Cd3HgSeSTe2 (P3m1)

Cd3HgSeSTe2 was built from Cd3HgSe2Te2 (P3m1; itself made from CdTe by substitution) by making a 1 + 1 superlattice of Se and S (0001) planes.

PBEsol: plane-wave DFT (VASP), gave the structure
PBEsol0: hybrid DFT (PySCF), at the PBEsol geometry
PET-MAD-S 1.6: machine-learned potential, relaxed for itself
r2SCAN: meta-GGA DFT (VASP), at the PBEsol geometry

Computing times, on virtual CPUs of a shared server
Method | k-points | One run
PBEsol (VASP) | 7×7×2 | not given
r2SCAN (VASP) | 7×7×2 | not given
PBEsol0 (PySCF) | 4×4×1 | 94 min on 1 CPU
PET-MAD-S 1.6 | n/a | under 1 s on 1 CPU
One run is the wall time to compute the 8-atom cell from scratch, at fixed geometry with those k-points, plus any analysis of its bands, orbitals and charges, which differs between methods.

Spin-orbit coupling is left out of the properties listed below, though the crystal holds Hg and Te. The formation energy's elemental references include the S8 molecule.

Property | Method and value
Band gap (eV) | PBEsol gives 0.00, PBEsol0 gives 0.87, r2SCAN gives 0.15
Formation energy (eV/atom) | PBEsol gives −0.378, PET-MAD-S 1.6 gives −0.550
Volume per atom (Å³) | PBEsol gives 30.38, PET-MAD-S 1.6 gives 31.14
Bulk modulus (GPa) | PET-MAD-S 1.6 gives 44

It has no band gap in PBEsol.

At 0 K, local-orbital LDA in the program CP2K finds no imaginary vibration at the zone centre, though PET-MAD-S 1.6 finds a vibration that is very soft or unstable.

The crystal is trigonal (P3m1). Its primitive cell in extended XYZ format, in Å:
8
Lattice="4.4077 0 0 -2.2039 3.8172 0 0 0 14.4454" pbc="T T T"
S 0 0 8.085
Se 0 0 0.875
Cd 2.204 1.272 0.072
Cd 0 0 10.612
Cd 2.204 1.272 7.453
Te 2.204 1.272 11.701
Te 2.204 1.272 4.624
Hg 0 0 3.526

Hg has 1 Se at 2.65 and 3 Te at 2.77 Å.